Relaxed structures: B2NP

In B2NP, one B atom in 26 (next to 1 N) was replaced by Ga or Ge. All runs used one cell of 52 atoms, in which the atoms and the lattice relaxed.

Ga substituting for B (next to 1 N) in B2NP (R3m), 1 in 26, relaxed in r2SCAN (VASP):
{"group": "R3", "cell": {"a": 10.586, "c": 14.55}, "sites": [["B", "3a", 0, 0, 0.4709], ["B", "9b", 0.0227, 0.5906, 0.6176], ["B", "9b", 0.0245, 0.5886, 0.1383], ["B", "9b", 0.0479, 0.1792, 0.2838], ["B", "9b", 0.0489, 0.1779, 0.8001], ["B", "9b", 0.0989, 0.3569, 0.6143], ["B", "9b", 0.1015, 0.3568, 0.1384], ["B", "9b", 0.1792, 0.1305, 0.6147], ["B", "9b", 0.1859, 0.13, 0.1419], ["Ga", "3a", 0, 0, 0.949], ["N", "3a", 0, 0, 0.8212], ["N", "9b", 0.0282, 0.5922, 0.5086], ["N", "9b", 0.0494, 0.1813, 0.1745], ["N", "9b", 0.105, 0.3617, 0.5053], ["N", "9b", 0.1796, 0.1288, 0.5055], ["P", "3a", 0, 0, 0.3356], ["P", "9b", 0.0262, 0.5867, 0.0022], ["P", "9b", 0.0484, 0.1791, 0.6655], ["P", "9b", 0.1032, 0.3569, 0.0031], ["P", "9b", 0.1907, 0.7259, 0.6772]]}

Ga substituting for B (next to 1 N) in B2NP (R3m), 1 in 26, relaxed in PBEsol (VASP):
{"group": "R3", "cell": {"a": 10.524, "c": 14.549}, "sites": [["B", "3a", 0, 0, 0.3947], ["B", "9b", 0.0231, 0.5908, 0.5398], ["B", "9b", 0.0245, 0.5887, 0.0619], ["B", "9b", 0.0478, 0.179, 0.2062], ["B", "9b", 0.0501, 0.1789, 0.7236], ["B", "9b", 0.0987, 0.3572, 0.5364], ["B", "9b", 0.1016, 0.3573, 0.0621], ["B", "9b", 0.1791, 0.1308, 0.537], ["B", "9b", 0.1841, 0.1297, 0.0658], ["Ga", "3a", 0, 0, 0.8714], ["N", "3a", 0, 0, 0.7438], ["N", "9b", 0.0287, 0.5924, 0.4315], ["N", "9b", 0.05, 0.1807, 0.0975], ["N", "9b", 0.1043, 0.3615, 0.428], ["N", "9b", 0.1796, 0.1287, 0.4284], ["P", "3a", 0, 0, 0.2593], ["P", "9b", 0.0262, 0.5867, 0.9256], ["P", "9b", 0.0483, 0.1793, 0.5888], ["P", "9b", 0.1033, 0.3568, 0.9265], ["P", "9b", 0.1903, 0.7264, 0.6011]]}

Ge substituting for B (next to 1 N) in B2NP (R3m), 1 in 26, relaxed in r2SCAN (VASP):
{"group": "R3", "cell": {"a": 10.575, "c": 14.56}, "sites": [["B", "3a", 0, 0, 0.3941], ["B", "9b", 0.022, 0.5896, 0.5398], ["B", "9b", 0.0263, 0.5893, 0.0611], ["B", "9b", 0.0484, 0.1788, 0.2064], ["B", "9b", 0.0509, 0.1833, 0.7237], ["B", "9b", 0.0981, 0.3562, 0.537], ["B", "9b", 0.1024, 0.3576, 0.0613], ["B", "9b", 0.1795, 0.1306, 0.538], ["B", "9b", 0.1826, 0.1289, 0.065], ["Ge", "3a", 0, 0, 0.8741], ["N", "3a", 0, 0, 0.7473], ["N", "9b", 0.0271, 0.5907, 0.431], ["N", "9b", 0.0502, 0.1798, 0.097], ["N", "9b", 0.1027, 0.3603, 0.4282], ["N", "9b", 0.1798, 0.1293, 0.4287], ["P", "3a", 0, 0, 0.2592], ["P", "9b", 0.0264, 0.5868, 0.9256], ["P", "9b", 0.0485, 0.1785, 0.5895], ["P", "9b", 0.1032, 0.3576, 0.9263], ["P", "9b", 0.1891, 0.7263, 0.5997]]}

Ge substituting for B (next to 1 N) in B2NP (R3m), 1 in 26, relaxed in PBEsol (VASP):
{"group": "R3", "cell": {"a": 10.514, "c": 14.562}, "sites": [["B", "3a", 0, 0, 0.6054], ["B", "9b", 0.023, 0.4312, 0.7973], ["B", "9b", 0.0246, 0.4358, 0.2714], ["B", "9b", 0.0486, 0.8691, 0.463], ["B", "9b", 0.053, 0.8712, 0.9342], ["B", "9b", 0.0991, 0.7436, 0.7944], ["B", "9b", 0.1035, 0.7441, 0.2717], ["B", "9b", 0.1787, 0.0482, 0.7944], ["B", "9b", 0.1831, 0.0514, 0.2758], ["Ge", "3a", 0, 0, 0.1256], ["N", "3a", 0, 0, 0.2529], ["N", "9b", 0.0269, 0.4359, 0.9054], ["N", "9b", 0.0506, 0.8709, 0.5716], ["N", "9b", 0.1032, 0.7422, 0.9025], ["N", "9b", 0.1796, 0.0505, 0.9032], ["P", "3a", 0, 0, 0.7403], ["P", "9b", 0.0241, 0.4367, 0.4067], ["P", "9b", 0.0603, 0.8549, 0.0662], ["P", "9b", 0.1064, 0.7467, 0.4074], ["P", "9b", 0.1784, 0.0482, 0.4103]]}
